Relaxed structures: Zn3SSeTe

In Zn3SSeTe, one S atom in 6 (site 2 of 2) was replaced by Cl or Bi. All runs used one cell of 36 atoms, in which the atoms and the lattice relaxed.

Zn3SSeTe (P3m1), relaxed in r2SCAN:
{"group": "P3m1", "cell": {"a": 4.05, "c": 19.868}, "sites": [["S", "1b", "1/3", "2/3", 0.5491], ["S", "1c", "2/3", "1/3", 0.7002], ["Se", "1a", 0, 0, 0.3916], ["Se", "1a", 0, 0, 0.8581], ["Te", "1b", "1/3", "2/3", 0.2187], ["Te", "1c", "2/3", "1/3", 0.0342], ["Zn", "1a", 0, 0, 0.5156], ["Zn", "1a", 0, 0, 0.9811], ["Zn", "1b", "1/3", "2/3", 0.3512], ["Zn", "1b", "1/3", "2/3", 0.6668], ["Zn", "1c", "2/3", "1/3", 0.1657], ["Zn", "1c", "2/3", "1/3", 0.8178]]}

Cl substituting for S (site 2 of 2) in Zn3SSeTe (P3m1), 1 in 6, relaxed in r2SCAN:
{"group": "P31m", "cell": {"a": 7.095, "c": 19.885}, "sites": [["Cl", "1a", 0, 0, 0.2977], ["S", "2b", "1/3", "2/3", 0.2982], ["S", "3c", 0, 0.3324, 0.4523], ["Se", "3c", 0, 0.6661, 0.1413], ["Se", "3c", 0, 0.6668, 0.6098], ["Te", "1a", 0, 0, 0.9658], ["Te", "2b", "1/3", "2/3", 0.9659], ["Te", "3c", 0, 0.3335, 0.7823], ["Zn", "1a", 0, 0, 0.1743], ["Zn", "1a", 0, 0, 0.8333], ["Zn", "2b", "1/3", "2/3", 0.18], ["Zn", "2b", "1/3", "2/3", 0.8335], ["Zn", "3c", 0, 0.3335, 0.6489], ["Zn", "3c", 0, 0.3701, 0.3371], ["Zn", "3c", 0, 0.6655, 0.4857], ["Zn", "3c", 0, 0.6667, 0.0171]]}

Cl substituting for S (site 2 of 2) in Zn3SSeTe (P3m1), 1 in 6, relaxed in PBEsol:
{"group": "P31m", "cell": {"a": 7.043, "c": 19.75}, "sites": [["Cl", "1a", 0, 0, 0.2984], ["S", "2b", "1/3", "2/3", 0.2983], ["S", "3c", 0, 0.3322, 0.4525], ["Se", "3c", 0, 0.6658, 0.1414], ["Se", "3c", 0, 0.6668, 0.6098], ["Te", "1a", 0, 0, 0.9656], ["Te", "2b", "1/3", "2/3", 0.9657], ["Te", "3c", 0, 0.3335, 0.782], ["Zn", "1a", 0, 0, 0.1744], ["Zn", "1a", 0, 0, 0.8334], ["Zn", "2b", "1/3", "2/3", 0.1801], ["Zn", "2b", "1/3", "2/3", 0.8336], ["Zn", "3c", 0, 0.3335, 0.6488], ["Zn", "3c", 0, 0.3679, 0.337], ["Zn", "3c", 0, 0.6652, 0.4854], ["Zn", "3c", 0, 0.6668, 0.0173]]}

Bi substituting for S (site 2 of 2) in Zn3SSeTe (P3m1), 1 in 6, spin-polarized, relaxed in r2SCAN:
{"group": "P31m", "cell": {"a": 7.1, "c": 19.906}, "sites": [["Bi", "1a", 0, 0, 0.3029], ["S", "2b", "1/3", "2/3", 0.3005], ["S", "3c", 0, 0.3376, 0.4544], ["Se", "3c", 0, 0.6604, 0.1396], ["Se", "3c", 0, 0.6673, 0.6108], ["Te", "1a", 0, 0, 0.9664], ["Te", "2b", "1/3", "2/3", 0.9642], ["Te", "3c", 0, 0.3326, 0.7821], ["Zn", "1a", 0, 0, 0.1635], ["Zn", "1a", 0, 0, 0.834], ["Zn", "2b", "1/3", "2/3", 0.1841], ["Zn", "2b", "1/3", "2/3", 0.8324], ["Zn", "3c", 0, 0.3334, 0.649], ["Zn", "3c", 0, 0.3628, 0.3351], ["Zn", "3c", 0, 0.6636, 0.0161], ["Zn", "3c", 0, 0.6671, 0.4864]]}

Bi substituting for S (site 2 of 2) in Zn3SSeTe (P3m1), 1 in 6, spin-polarized, relaxed in PBEsol:
{"group": "P31m", "cell": {"a": 7.02, "c": 19.893}, "sites": [["Bi", "1a", 0, 0, 0.3016], ["S", "2b", "1/3", "2/3", 0.3002], ["S", "3c", 0, 0.3387, 0.4551], ["Se", "3c", 0, 0.6593, 0.1385], ["Se", "3c", 0, 0.6673, 0.6106], ["Te", "1a", 0, 0, 0.9662], ["Te", "2b", "1/3", "2/3", 0.9626], ["Te", "3c", 0, 0.3316, 0.7812], ["Zn", "1a", 0, 0, 0.1696], ["Zn", "1a", 0, 0, 0.8356], ["Zn", "2b", "1/3", "2/3", 0.1833], ["Zn", "2b", "1/3", "2/3", 0.8324], ["Zn", "3c", 0, 0.3334, 0.6485], ["Zn", "3c", 0, 0.3622, 0.3363], ["Zn", "3c", 0, 0.6618, 0.0172], ["Zn", "3c", 0, 0.6685, 0.486]]}
